Relaxed structures: SnBr4

Shear strain was applied to SnBr4 between [010] and [001]. The strain is the decrease of the right angle between them, in hundredths of a radian. Only the atoms relaxed in the strained cells.

SnBr4 (P21/c), relaxed in r2SCAN+D3(BJ) (VASP):
{"group": "P2_1/c", "cell": {"a": 10.29, "b": 6.943, "c": 10.401, "beta": 102.02}, "sites": [["Br", "4e", 0.0567, 0.0758, 0.683], ["Br", "4e", 0.1885, 0.5898, 0.5568], ["Br", "4e", 0.3126, 0.0876, 0.4309], ["Br", "4e", 0.435, 0.5872, 0.3061], ["Sn", "4e", 0.2473, 0.0794, 0.8699]]}

SnBr4 (P21/c), relaxed in rev-vdW-DF2 (Quantum ESPRESSO):
{"group": "P2_1/c", "cell": {"a": 10.287, "b": 6.948, "c": 10.416, "beta": 101.81}, "sites": [["Br", "4e", 0.0543, 0.0771, 0.6817], ["Br", "4e", 0.1874, 0.592, 0.558], ["Br", "4e", 0.313, 0.0846, 0.4314], ["Br", "4e", 0.4362, 0.5883, 0.3047], ["Sn", "4e", 0.2467, 0.0796, 0.8696]]}

SnBr4 (P21/c), +0.75% shear strain between [010] and [001], relaxed in r2SCAN+D3(BJ) (VASP):
{"group": "P-1", "cell": {"a": 6.943, "b": 10.29, "c": 10.403, "alpha": 77.97, "beta": 89.57, "gamma": 89.91}, "sites": [["Br", "2i", 0.0763, 0.9434, 0.6827], ["Br", "2i", 0.0869, 0.6872, 0.4313], ["Br", "2i", 0.0871, 0.4346, 0.1933], ["Br", "2i", 0.0906, 0.1878, 0.9429], ["Br", "2i", 0.4113, 0.1891, 0.4435], ["Br", "2i", 0.412, 0.6876, 0.9305], ["Br", "2i", 0.4129, 0.4352, 0.6944], ["Br", "2i", 0.4246, 0.9434, 0.1832], ["Sn", "2i", 0.0793, 0.753, 0.8698], ["Sn", "2i", 0.4204, 0.7525, 0.3699]]}

SnBr4 (P21/c), +0.75% shear strain between [010] and [001], relaxed in rev-vdW-DF2 (Quantum ESPRESSO):
{"group": "P-1", "cell": {"a": 6.949, "b": 10.288, "c": 10.415, "alpha": 78.18, "beta": 89.57, "gamma": 89.91}, "sites": [["Br", "2i", 0.0776, 0.9457, 0.6814], ["Br", "2i", 0.0841, 0.6868, 0.4317], ["Br", "2i", 0.0883, 0.4359, 0.1947], ["Br", "2i", 0.0928, 0.1868, 0.9416], ["Br", "2i", 0.4088, 0.1881, 0.4423], ["Br", "2i", 0.4117, 0.4365, 0.6959], ["Br", "2i", 0.4149, 0.6872, 0.9309], ["Br", "2i", 0.4235, 0.9458, 0.182], ["Sn", "2i", 0.0795, 0.7535, 0.8695], ["Sn", "2i", 0.4203, 0.7531, 0.3695]]}

SnBr4 (P21/c), +1.5% shear strain between [010] and [001], relaxed in r2SCAN+D3(BJ) (VASP):
{"group": "P-1", "cell": {"a": 6.943, "b": 10.29, "c": 10.403, "alpha": 77.97, "beta": 89.14, "gamma": 89.82}, "sites": [["Br", "2i", 0.077, 0.9435, 0.6826], ["Br", "2i", 0.0863, 0.6867, 0.4316], ["Br", "2i", 0.0872, 0.4341, 0.1928], ["Br", "2i", 0.0913, 0.1873, 0.9425], ["Br", "2i", 0.4115, 0.6877, 0.93], ["Br", "2i", 0.4124, 0.1897, 0.444], ["Br", "2i", 0.413, 0.4356, 0.6951], ["Br", "2i", 0.4247, 0.9432, 0.1833], ["Sn", "2i", 0.0793, 0.7533, 0.8699], ["Sn", "2i", 0.4201, 0.7521, 0.3697]]}

SnBr4 (P21/c), +1.5% shear strain between [010] and [001], relaxed in rev-vdW-DF2 (Quantum ESPRESSO):
{"group": "P-1", "cell": {"a": 6.949, "b": 10.288, "c": 10.415, "alpha": 78.18, "beta": 89.14, "gamma": 89.82}, "sites": [["Br", "2i", 0.0782, 0.9456, 0.6812], ["Br", "2i", 0.0836, 0.6867, 0.4321], ["Br", "2i", 0.0882, 0.4357, 0.1941], ["Br", "2i", 0.0936, 0.1862, 0.9413], ["Br", "2i", 0.4097, 0.1887, 0.4427], ["Br", "2i", 0.4117, 0.4367, 0.6965], ["Br", "2i", 0.4145, 0.6874, 0.9306], ["Br", "2i", 0.424, 0.9459, 0.1822], ["Sn", "2i", 0.0794, 0.7537, 0.8696], ["Sn", "2i", 0.4202, 0.7529, 0.3695]]}

SnBr4 (P21/c), +2.25% shear strain between [010] and [001], relaxed in r2SCAN+D3(BJ) (VASP):
{"group": "P-1", "cell": {"a": 6.943, "b": 10.29, "c": 10.404, "alpha": 77.97, "beta": 88.71, "gamma": 89.73}, "sites": [["Br", "2i", 0.0774, 0.9433, 0.6821], ["Br", "2i", 0.086, 0.6867, 0.432], ["Br", "2i", 0.0871, 0.4341, 0.1922], ["Br", "2i", 0.0921, 0.1867, 0.9423], ["Br", "2i", 0.4111, 0.6879, 0.9293], ["Br", "2i", 0.4129, 0.4358, 0.6958], ["Br", "2i", 0.4129, 0.1903, 0.4445], ["Br", "2i", 0.4254, 0.9434, 0.1835], ["Sn", "2i", 0.0791, 0.7534, 0.8697], ["Sn", "2i", 0.4202, 0.752, 0.3696]]}

SnBr4 (P21/c), +2.25% shear strain between [010] and [001], relaxed in rev-vdW-DF2 (Quantum ESPRESSO):
{"group": "P-1", "cell": {"a": 6.95, "b": 10.288, "c": 10.416, "alpha": 78.18, "beta": 88.71, "gamma": 89.74}, "sites": [["Br", "2i", 0.0789, 0.9456, 0.6809], ["Br", "2i", 0.0827, 0.6864, 0.4324], ["Br", "2i", 0.0879, 0.4354, 0.1935], ["Br", "2i", 0.0949, 0.1854, 0.9411], ["Br", "2i", 0.411, 0.1895, 0.4428], ["Br", "2i", 0.4118, 0.437, 0.697], ["Br", "2i", 0.4139, 0.6878, 0.9305], ["Br", "2i", 0.4243, 0.946, 0.1828], ["Sn", "2i", 0.0793, 0.7541, 0.8696], ["Sn", "2i", 0.4198, 0.7526, 0.3696]]}
